Relaxed structures: Cs2MoBr6

Superlattices of Cs2MoBr6 and Cs2MoI6 were built with (0001) interfaces. Each has n planes of Br and then n of I, and n was varied. Indices refer to the conventional cell of the ordered crystal (P-3m1). Each stands free: its atoms and lattice relaxed, so the two kinds of layer share one in-plane lattice. The two pure crystals are given unstrained, in the same structure.

Cs2MoBr6 (P-3m1), spin-polarized, relaxed in r2SCAN (VASP):
{"group": "P-3m1", "cell": {"a": 7.577, "c": 6.335}, "sites": [["Br", "6i", 0.1594, 0.3188, 0.2314], ["Cs", "2d", "1/3", "2/3", 0.7466], ["Mo", "1a", 0, 0, 0]]}

Cs2MoBr6 (P-3m1), spin-polarized, relaxed in PBEsol (GPAW):
{"group": "P-3m1", "cell": {"a": 7.419, "c": 6.206}, "sites": [["Br", "6i", 0.1611, 0.3221, 0.2345], ["Cs", "2d", "1/3", "2/3", 0.7526], ["Mo", "1a", 0, 0, 0]]}

Cs2MoI3Br3 (P3m1), 1 + 1 superlattice, spin-polarized, relaxed in PBEsol (GPAW):
{"group": "P3m1", "cell": {"a": 7.751, "c": 6.449}, "sites": [["Br", "3d", 0.1554, 0.3107, 0.7689], ["Cs", "1b", "1/3", "2/3", 0.214], ["Cs", "1c", "2/3", "1/3", 0.7561], ["I", "3d", 0.3297, 0.1649, 0.2436], ["Mo", "1a", 0, 0, 0.9927]]}

Cs2MoI3Br3 (P-3m1), 2 + 2 superlattice, spin-polarized, relaxed in PBEsol (GPAW):
{"group": "P-3m1", "cell": {"a": 7.74, "c": 12.782}, "sites": [["Br", "6i", 0.1551, 0.3102, 0.1142], ["Cs", "2d", "1/3", "2/3", 0.3665], ["Cs", "2d", "1/3", "2/3", 0.8941], ["I", "6i", 0.166, 0.3321, 0.6244], ["Mo", "1a", 0, 0, 0], ["Mo", "1b", 0, 0, 0.5]]}

Cs2MoI6 (P-3m1), spin-polarized, relaxed in r2SCAN (VASP):
{"group": "P-3m1", "cell": {"a": 8.14, "c": 6.784}, "sites": [["Cs", "2d", "1/3", "2/3", 0.7586], ["I", "6i", 0.1612, 0.3225, 0.2368], ["Mo", "1a", 0, 0, 0]]}

Cs2MoI6 (P-3m1), spin-polarized, relaxed in PBEsol (GPAW):
{"group": "P-3m1", "cell": {"a": 7.93, "c": 6.605}, "sites": [["Cs", "2d", "1/3", "2/3", 0.7637], ["I", "6i", 0.163, 0.326, 0.2411], ["Mo", "1a", 0, 0, 0]]}
